Relaxed structures: Fe3Sn

In Fe3Sn, one Sn atom in 6 was replaced by Si, Mn or Zn. All runs used one cell of 24 atoms, in which the atoms and the lattice relaxed.

Fe3Sn (P63/mmc), spin-polarized, relaxed in HSE12s (doubtful):
{"group": "P6_3/mmc", "cell": {"a": 5.79, "c": 4.413}, "sites": [["Fe", "6h", 0.1535, 0.307, 0.75], ["Sn", "2c", "1/3", "2/3", 0.25]]}

Si substituting for Sn in Fe3Sn (P63/mmc), 1 in 6, spin-polarized, relaxed in PBEsol:
{"group": "R32", "cell": {"a": 9.136, "c": 12.729}, "sites": [["Fe", "9d", 0, 0.8139, 0], ["Fe", "9e", 0, 0.5197, 0.5], ["Fe", "18f", 0.0025, 0.8298, 0.338], ["Fe", "18f", 0.0094, 0.5148, 0.1659], ["Si", "3b", 0, 0, 0.5], ["Sn", "6c", 0, 0, 0.1655], ["Sn", "9d", 0, 0.3309, 0]]}

Si substituting for Sn in Fe3Sn (P63/mmc), 1 in 6, spin-polarized, relaxed in HSE06 (doubtful):
{"group": "R32", "cell": {"a": 9.634, "c": 13.057}, "sites": [["Fe", "9d", 0, 0.5442, 0], ["Fe", "9e", 0, 0.8232, 0.5], ["Fe", "18f", 0.0023, 0.8237, 0.8464], ["Fe", "18f", 0.0134, 0.5069, 0.6676], ["Si", "3a", 0, 0, 0], ["Sn", "6c", 0, 0, 0.3264], ["Sn", "9e", 0, 0.3304, 0.5]]}

Si substituting for Sn in Fe3Sn (P63/mmc), 1 in 6, spin-polarized, relaxed in HSE12s (doubtful):
{"group": "R32", "cell": {"a": 9.86, "c": 13.44}, "sites": [["Fe", "9d", 0, 0.5295, 0], ["Fe", "9e", 0, 0.8183, 0.5], ["Fe", "18f", 0.0025, 0.8321, 0.8472], ["Fe", "18f", 0.0083, 0.5111, 0.6657], ["Si", "3a", 0, 0, 0], ["Sn", "6c", 0, 0, 0.3282], ["Sn", "9e", 0, 0.3326, 0.5]]}

Mn substituting for Sn in Fe3Sn (P63/mmc), 1 in 6, spin-polarized, relaxed in PBEsol:
{"group": "R32", "cell": {"a": 9.19, "c": 12.738}, "sites": [["Fe", "9d", 0, 0.5151, 0], ["Fe", "9e", 0, 0.8108, 0.5], ["Fe", "18f", 0.0015, 0.8276, 0.8334], ["Fe", "18f", 0.0065, 0.5173, 0.6661], ["Mn", "3a", 0, 0, 0], ["Sn", "6c", 0, 0, 0.3375], ["Sn", "9e", 0, 0.3331, 0.5]]}

Mn substituting for Sn in Fe3Sn (P63/mmc), 1 in 6, spin-polarized, relaxed in HSE06 (doubtful):
{"group": "R32", "cell": {"a": 9.663, "c": 13.127}, "sites": [["Fe", "9d", 0, 0.8316, 0], ["Fe", "9e", 0, 0.5404, 0.5], ["Fe", "18f", 0.0008, 0.8142, 0.6557], ["Fe", "18f", 0.0074, 0.5058, 0.1676], ["Mn", "3b", 0, 0, 0.5], ["Sn", "6c", 0, 0, 0.1775], ["Sn", "9d", 0, 0.3333, 0]]}

Mn substituting for Sn in Fe3Sn (P63/mmc), 1 in 6, spin-polarized, relaxed in HSE12s (doubtful):
{"group": "R32", "cell": {"a": 9.918, "c": 13.424}, "sites": [["Fe", "9d", 0, 0.5409, 0], ["Fe", "9e", 0, 0.8224, 0.5], ["Fe", "18f", 0.0006, 0.8266, 0.8429], ["Fe", "18f", 0.0068, 0.5009, 0.6685], ["Mn", "3a", 0, 0, 0], ["Sn", "6c", 0, 0, 0.3297], ["Sn", "9e", 0, 0.332, 0.5]]}

Zn substituting for Sn in Fe3Sn (P63/mmc), 1 in 6, spin-polarized, relaxed in PBEsol:
{"group": "R32", "cell": {"a": 9.191, "c": 12.69}, "sites": [["Fe", "9d", 0, 0.5181, 0], ["Fe", "9e", 0, 0.8165, 0.5], ["Fe", "18f", 0.0012, 0.8236, 0.8361], ["Fe", "18f", 0.0065, 0.5159, 0.6664], ["Sn", "6c", 0, 0, 0.3335], ["Sn", "9e", 0, 0.3327, 0.5], ["Zn", "3a", 0, 0, 0]]}

Zn substituting for Sn in Fe3Sn (P63/mmc), 1 in 6, spin-polarized, relaxed in HSE06 (doubtful):
{"group": "R32", "cell": {"a": 9.639, "c": 13.051}, "sites": [["Fe", "9d", 0, 0.5416, 0], ["Fe", "9e", 0, 0.8292, 0.5], ["Fe", "18f", 0.0005, 0.816, 0.8447], ["Fe", "18f", 0.0102, 0.5058, 0.668], ["Sn", "6c", 0, 0, 0.3233], ["Sn", "9e", 0, 0.3331, 0.5], ["Zn", "3a", 0, 0, 0]]}

Zn substituting for Sn in Fe3Sn (P63/mmc), 1 in 6, spin-polarized, relaxed in HSE12s (doubtful):
{"group": "R32", "cell": {"a": 9.903, "c": 13.362}, "sites": [["Fe", "9d", 0, 0.5382, 0], ["Fe", "9e", 0, 0.8219, 0.5], ["Fe", "18f", 0.0001, 0.8273, 0.1574], ["Fe", "18f", 0.0095, 0.5028, 0.6687], ["Sn", "6c", 0, 0, 0.3289], ["Sn", "9e", 0, 0.3315, 0.5], ["Zn", "3a", 0, 0, 0]]}
